Relaxed structures: Rb2PdC2

Films of Rb2PdC2 with (11-20) faces were cut to different thicknesses. Each has the bulk's composition, and bare surfaces. Indices refer to the conventional cell of the ordered crystal (P-3m1). The in-plane lattice was held at the bulk's, and all atoms relaxed.

Rb2PdC2 (P-3m1), relaxed in r2SCAN (VASP):
{"group": "P-3m1", "cell": {"a": 5.392, "c": 5.264}, "sites": [["C", "2c", 0, 0, 0.3798], ["Pd", "1a", 0, 0, 0], ["Rb", "2d", "1/3", "2/3", 0.284]]}

The (11-20) surface of Rb2PdC2 (P-3m1), 5.3 Å film, relaxed in r2SCAN (VASP):
10
Lattice="9.3398 0 0 0 5.2639 0 0 0 15.6625" pbc="T T F"
Rb 2.334 1.723 6.098
Rb 7.006 3.541 6.098
Pd 0 0 7.833
Pd 4.67 0 7.83
C 0 1.999 7.833
C 4.67 1.999 7.83
C 0 3.264 7.833
C 4.67 3.264 7.83
Rb 7.004 1.723 9.565
Rb 2.336 3.541 9.565

The (11-20) surface of Rb2PdC2 (P-3m1), 5.3 Å film, relaxed in PBEsol (Quantum ESPRESSO):
10
Lattice="9.2268 0 0 0 5.2428 0 0 0 15.6625" pbc="T T F"
Rb 2.306 1.67 6.125
Rb 6.921 3.573 6.125
Pd 0 0 7.833
Pd 4.613 0 7.829
C 0 1.985 7.833
C 4.613 1.985 7.829
C 0 3.258 7.833
C 4.613 3.258 7.829
Rb 6.919 1.67 9.537
Rb 2.308 3.573 9.537

The (11-20) surface of Rb2PdC2 (P-3m1), 8.0 Å film, relaxed in r2SCAN (VASP):
15
Lattice="9.3398 0 0 0 5.2639 0 0 0 18.325" pbc="T T F"
Pd 4.67 0 6.532
Rb 1.829 1.641 6.491
C 4.716 2.001 6.544
C 4.624 3.263 6.544
Rb 7.51 3.622 6.491
Pd 0 0 9.163
Rb 6.187 1.389 9.163
C 0.008 1.998 9.163
C 9.332 3.266 9.163
Rb 3.153 3.875 9.163
Pd 4.67 0 11.793
Rb 1.829 1.641 11.834
C 4.716 2.001 11.781
C 4.624 3.263 11.781
Rb 7.51 3.622 11.834

The (11-20) surface of Rb2PdC2 (P-3m1), 8.0 Å film, relaxed in PBEsol (Quantum ESPRESSO):
15
Lattice="9.2268 0 0 0 5.2428 0 0 0 18.325" pbc="T T F"
Rb 1.811 1.598 6.529
Rb 7.416 3.644 6.529
Pd 4.613 0 6.564
C 4.66 1.987 6.577
C 4.567 3.256 6.577
Pd 0 0 9.163
Rb 6.111 1.363 9.163
C 0.008 1.984 9.163
C 9.219 3.259 9.163
Rb 3.116 3.879 9.163
C 4.66 1.987 11.748
C 4.567 3.256 11.748
Pd 4.613 0 11.761
Rb 1.811 1.598 11.796
Rb 7.416 3.644 11.796

The (11-20) surface of Rb2PdC2 (P-3m1), 10.7 Å film, relaxed in r2SCAN (VASP):
20
Lattice="9.3398 0 0 0 5.2639 0 0 0 20.9875" pbc="T T F"
Rb 1.871 1.721 6.368
Rb 7.469 3.543 6.368
Pd 4.67 0 6.818
C 4.712 2.001 6.831
C 4.628 3.263 6.831
Pd 0 0 8.803
C 9.334 1.999 8.826
C 0.006 3.265 8.826
Rb 6.229 1.421 9.382
Rb 3.111 3.843 9.382
Rb 1.559 1.421 11.606
Rb 7.781 3.843 11.606
Pd 4.67 0 12.185
C 4.664 1.999 12.161
C 4.676 3.265 12.161
Pd 0 0 14.169
C 0.042 2.001 14.156
C 9.297 3.263 14.156
Rb 6.541 1.721 14.619
Rb 2.799 3.543 14.619

The (11-20) surface of Rb2PdC2 (P-3m1), 10.7 Å film, relaxed in PBEsol (Quantum ESPRESSO):
20
Lattice="9.2268 0 0 0 5.2428 0 0 0 20.9875" pbc="T T F"
Rb 1.85 1.668 6.422
Rb 7.377 3.574 6.422
Pd 4.613 0 6.852
C 4.657 1.987 6.864
C 4.57 3.256 6.864
Pd 0 0 8.825
C 9.221 1.985 8.846
C 0.006 3.258 8.846
Rb 6.151 1.398 9.385
Rb 3.076 3.844 9.385
Rb 1.538 1.398 11.602
Rb 7.689 3.844 11.602
C 4.608 1.985 12.141
C 4.619 3.258 12.141
Pd 4.613 0 12.163
Pd 0 0 14.135
C 0.043 1.987 14.124
C 9.183 3.256 14.124
Rb 6.463 1.668 14.565
Rb 2.764 3.574 14.565
